Relaxed structures: Nb2AuC

Biaxial strain was applied to Nb2AuC in the (11-20) plane. Positive strain is tensile. The atoms and the rest of the lattice relaxed, so that the only stress is the imposed one.

Nb2AuC (P63/mmc), relaxed in PBEsol (GPAW):
{"group": "P6_3/mmc", "cell": {"a": 3.128, "c": 13.793}, "sites": [["Au", "2c", "1/3", "2/3", 0.25], ["C", "2a", 0, 0, 0], ["Nb", "4f", "1/3", "2/3", 0.5856]]}

Nb2AuC (P63/mmc), +1% biaxial strain in the (11-20) plane, relaxed in r2SCAN (VASP):
{"group": "Cmcm", "cell": {"a": 3.134, "b": 5.531, "c": 13.965}, "sites": [["Au", "4c", 0, 0.3367, 0.25], ["C", "4a", 0, 0, 0], ["Nb", "8f", 0, 0.3327, 0.5854]]}

Nb2AuC (P63/mmc), +1% biaxial strain in the (11-20) plane, relaxed in PBEsol (GPAW):
{"group": "Cmcm", "cell": {"a": 3.1, "b": 5.473, "c": 13.931}, "sites": [["Au", "4c", 0, 0.3373, 0.25], ["C", "4a", 0, 0, 0], ["Nb", "8f", 0, 0.3325, 0.5852]]}

Nb2AuC (P63/mmc), +2% biaxial strain in the (11-20) plane, relaxed in r2SCAN (VASP):
{"group": "Cmcm", "cell": {"a": 3.106, "b": 5.586, "c": 14.103}, "sites": [["Au", "4c", 0, 0.3398, 0.25], ["C", "4a", 0, 0, 0], ["Nb", "8f", 0, 0.332, 0.585]]}

Nb2AuC (P63/mmc), +2% biaxial strain in the (11-20) plane, relaxed in PBEsol (GPAW):
{"group": "Cmcm", "cell": {"a": 3.074, "b": 5.527, "c": 14.069}, "sites": [["Au", "4c", 0, 0.3408, 0.25], ["C", "4a", 0, 0, 0], ["Nb", "8f", 0, 0.3317, 0.5848]]}

Nb2AuC (P63/mmc), +3% biaxial strain in the (11-20) plane, relaxed in r2SCAN (VASP):
{"group": "Cmcm", "cell": {"a": 3.081, "b": 5.641, "c": 14.242}, "sites": [["Au", "4c", 0, 0.3424, 0.25], ["C", "4a", 0, 0, 0], ["Nb", "8f", 0, 0.3314, 0.5846]]}

Nb2AuC (P63/mmc), +3% biaxial strain in the (11-20) plane, relaxed in PBEsol (GPAW):
{"group": "Cmcm", "cell": {"a": 3.049, "b": 5.581, "c": 14.207}, "sites": [["Au", "4c", 0, 0.3439, 0.25], ["C", "4a", 0, 0, 0], ["Nb", "8f", 0, 0.331, 0.5844]]}

Nb2AuC (P63/mmc), +3% biaxial strain in the (11-20) plane, other dimensions held, relaxed in r2SCAN (VASP):
{"group": "Cmcm", "cell": {"a": 3.162, "b": 5.641, "c": 14.242}, "sites": [["Au", "4c", 0, 0.3374, 0.25], ["C", "4a", 0, 0, 0], ["Nb", "8f", 0, 0.3326, 0.5837]]}

Nb2AuC (P63/mmc), +3% biaxial strain in the (11-20) plane, other dimensions held, relaxed in PBEsol (GPAW):
{"group": "Cmcm", "cell": {"a": 3.128, "b": 5.581, "c": 14.207}, "sites": [["Au", "4c", 0, 0.3384, 0.25], ["C", "4a", 0, 0, 0], ["Nb", "8f", 0, 0.3322, 0.5837]]}
